Relaxed structures: Li2SO4

In Li2SO4, a fraction x of the S atoms was replaced by Se. Every composition used one cell of 28 atoms with 4 of these sites, and the atoms and the lattice relaxed.

Li8SeS3O16 (P1), relaxed in PBEsol:
28
Lattice="-0.0209 -2.6152 8.1373 5.0053 -0.0095 -0.016 -0.0159 8.3412 0.0003" pbc="T T T"
O 4.991 1.073 0.84
O 2.451 5.254 0.876
Li 4.611 7.456 1.04
Li 2.841 3.33 1.094
O 4.651 3.266 1.834
O 2.824 7.428 1.86
S 0.281 1.943 2.034
S 2.171 6.108 2.059
O 1.748 2.112 2.209
O 0.706 6.29 2.245
Li 2.841 0.667 3.002
Li 4.638 4.825 3.074
O 4.706 1.264 3.217
O 2.75 5.425 3.254
O 2.181 0.331 4.747
O 0.212 4.482 4.896
Li 0.361 0.959 5.005
Li 2.116 4.998 5.022
O 4.469 -0.565 5.882
O 3.19 3.58 5.894
Se 2.837 -0.401 6.076
S 4.652 3.777 6.074
O 2.162 -1.888 6.322
O 0.314 2.47 6.263
Li 0.39 -1.804 7.117
Li 2.08 2.465 7.118
O 4.928 4.617 7.271
O 2.464 0.559 7.362

Li4SeSO8 (P-1), relaxed in PBEsol:
{"group": "P-1", "cell": {"a": 5.051, "b": 8.403, "c": 8.615, "alpha": 107.96, "beta": 90.5, "gamma": 90.34}, "sites": [["Li", "2i", 0.0732, 0.7081, 0.374], ["Li", "2i", 0.0746, 0.9362, 0.1309], ["Li", "2i", 0.4162, 0.4417, 0.1256], ["Li", "2i", 0.4233, 0.1949, 0.3851], ["O", "2i", 0.0002, 0.8477, 0.9018], ["O", "2i", 0.0614, 0.2811, 0.4171], ["O", "2i", 0.0655, 0.4826, 0.2224], ["O", "2i", 0.1482, 0.1554, 0.7263], ["O", "2i", 0.394, 0.6573, 0.7227], ["O", "2i", 0.4305, 0.9629, 0.229], ["O", "2i", 0.4499, 0.7771, 0.3962], ["O", "2i", 0.4939, 0.3345, 0.8948], ["S", "2i", 0.4382, 0.1869, 0.7494], ["Se", "2i", 0.071, 0.6834, 0.7455]]}

Li8Se3SO16 (P1), relaxed in PBEsol:
28
Lattice="-0.0249 -2.66 8.2499 5.0998 -0.0066 -0.0176 -0.011 8.4671 -0.0053" pbc="T T T"
O 5.09 1.04 0.75
O 2.495 5.287 0.785
Li 2.965 3.409 1.04
Li 4.627 7.597 0.982
O 4.745 3.481 1.832
O 2.868 7.708 1.836
Se 0.347 2.007 2.064
Se 2.15 6.242 2.085
O 1.977 2.196 2.261
O 0.522 6.436 2.292
Li 2.943 0.705 3.124
Li 4.676 4.929 3.188
O 4.791 1.262 3.374
O 2.808 5.492 3.409
O 2.199 0.266 4.823
O 0.233 4.507 4.976
Li 0.376 0.922 5.139
Li 2.153 5.028 5.148
O 4.51 -0.612 5.955
O 3.296 3.603 5.965
Se 2.876 -0.45 6.154
S 4.759 3.805 6.15
O 0.335 2.498 6.345
O 2.194 -1.932 6.415
Li 2.136 2.46 7.147
Li 0.388 -1.88 7.151
O 5.026 4.656 7.342
O 2.511 0.536 7.426

Li2SeO4 (P21/c), relaxed in PBEsol:
{"group": "P2_1/c", "cell": {"a": 8.729, "b": 5.151, "c": 8.522, "beta": 107.88}, "sites": [["Li", "4e", 0.1287, 0.5855, 0.4433], ["Li", "4e", 0.3807, 0.5801, 0.2056], ["O", "4e", 0.0967, 0.004, 0.1562], ["O", "4e", 0.2244, 0.5677, 0.9823], ["O", "4e", 0.2771, 0.1123, 0.8488], ["O", "4e", 0.4119, 0.5579, 0.7815], ["Se", "4e", 0.2525, 0.0712, 0.3185]]}
